Relaxed structures: Ba2TiMoO6

One point defect at a time was put into Ba2TiMoO6: Ti vacancy; Mo vacancy. The perfect cell has 40 atoms. Its lattice was held, and the atoms relaxed.

Ba2TiMoO6 (Fm-3m), relaxed in r2SCAN (our DFT code):
{"group": "Fm-3m", "cell": {"a": 8.035}, "sites": [["Ba", "8c", 0.25, 0.25, 0.25], ["Mo", "4b", 0, 0, 0.5], ["O", "24e", 0, 0, 0.2505], ["Ti", "4a", 0, 0, 0]]}

Ba2TiMoO6 (Fm-3m), relaxed in vdW-DF3-opt2 (Quantum ESPRESSO):
{"group": "Fm-3m", "cell": {"a": 8.044}, "sites": [["Ba", "8c", 0.25, 0.25, 0.25], ["Mo", "4b", 0, 0, 0.5], ["O", "24e", 0, 0, 0.2505], ["Ti", "4a", 0, 0, 0]]}

A neutral Ti vacancy in Ba2TiMoO6 (Fm-3m), 40-atom cell, relaxed in r2SCAN (our DFT code):
{"group": "Pm-3m", "cell": {"a": 8.035}, "sites": [["Ba", "8g", 0.2437, 0.2437, 0.2437], ["Mo", "1b", 0.5, 0.5, 0.5], ["Mo", "3d", 0, 0, 0.5], ["O", "6e", 0, 0, 0.2724], ["O", "6f", 0.254, 0.5, 0.5], ["O", "12h", 0, 0.2536, 0.5], ["Ti", "3c", 0, 0.5, 0.5]]}

A neutral Ti vacancy in Ba2TiMoO6 (Fm-3m), 40-atom cell, relaxed in PBEsol (our DFT code):
{"group": "Pm-3m", "cell": {"a": 7.98}, "sites": [["Ba", "8g", 0.2438, 0.2438, 0.2438], ["Mo", "1b", 0.5, 0.5, 0.5], ["Mo", "3d", 0, 0, 0.5], ["O", "6e", 0, 0, 0.2704], ["O", "6f", 0.2532, 0.5, 0.5], ["O", "12h", 0, 0.2529, 0.5], ["Ti", "3c", 0, 0.5, 0.5]]}

A neutral Ti vacancy in Ba2TiMoO6 (Fm-3m), 40-atom cell, relaxed in vdW-DF3-opt2 (Quantum ESPRESSO):
{"group": "Pm-3m", "cell": {"a": 8.044}, "sites": [["Ba", "8g", 0.244, 0.244, 0.244], ["Mo", "1b", 0.5, 0.5, 0.5], ["Mo", "3d", 0, 0, 0.5], ["O", "6e", 0, 0, 0.2711], ["O", "6f", 0.2534, 0.5, 0.5], ["O", "12h", 0, 0.2532, 0.5], ["Ti", "3c", 0, 0.5, 0.5]]}

A neutral Mo vacancy in Ba2TiMoO6 (Fm-3m), 40-atom cell, relaxed in r2SCAN (our DFT code):
{"group": "Pm-3m", "cell": {"a": 8.035}, "sites": [["Ba", "8g", 0.2647, 0.2647, 0.2647], ["Mo", "3d", 0, 0, 0.5], ["O", "6e", 0, 0, 0.2529], ["O", "6f", 0.226, 0.5, 0.5], ["O", "12h", 0, 0.2413, 0.5], ["Ti", "1a", 0, 0, 0], ["Ti", "3c", 0, 0.5, 0.5]]}

A neutral Mo vacancy in Ba2TiMoO6 (Fm-3m), 40-atom cell, relaxed in PBEsol (our DFT code):
{"group": "Pm-3m", "cell": {"a": 7.98}, "sites": [["Ba", "8g", 0.2651, 0.2651, 0.2651], ["Mo", "3d", 0, 0, 0.5], ["O", "6e", 0, 0, 0.2528], ["O", "6f", 0.228, 0.5, 0.5], ["O", "12h", 0, 0.2425, 0.5], ["Ti", "1a", 0, 0, 0], ["Ti", "3c", 0, 0.5, 0.5]]}

A neutral Mo vacancy in Ba2TiMoO6 (Fm-3m), 40-atom cell, relaxed in vdW-DF3-opt2 (Quantum ESPRESSO):
{"group": "Pm-3m", "cell": {"a": 8.044}, "sites": [["Ba", "8g", 0.2643, 0.2643, 0.2643], ["Mo", "3d", 0, 0, 0.5], ["O", "6e", 0, 0, 0.2527], ["O", "6f", 0.2272, 0.5, 0.5], ["O", "12h", 0, 0.242, 0.5], ["Ti", "1a", 0, 0, 0], ["Ti", "3c", 0, 0.5, 0.5]]}
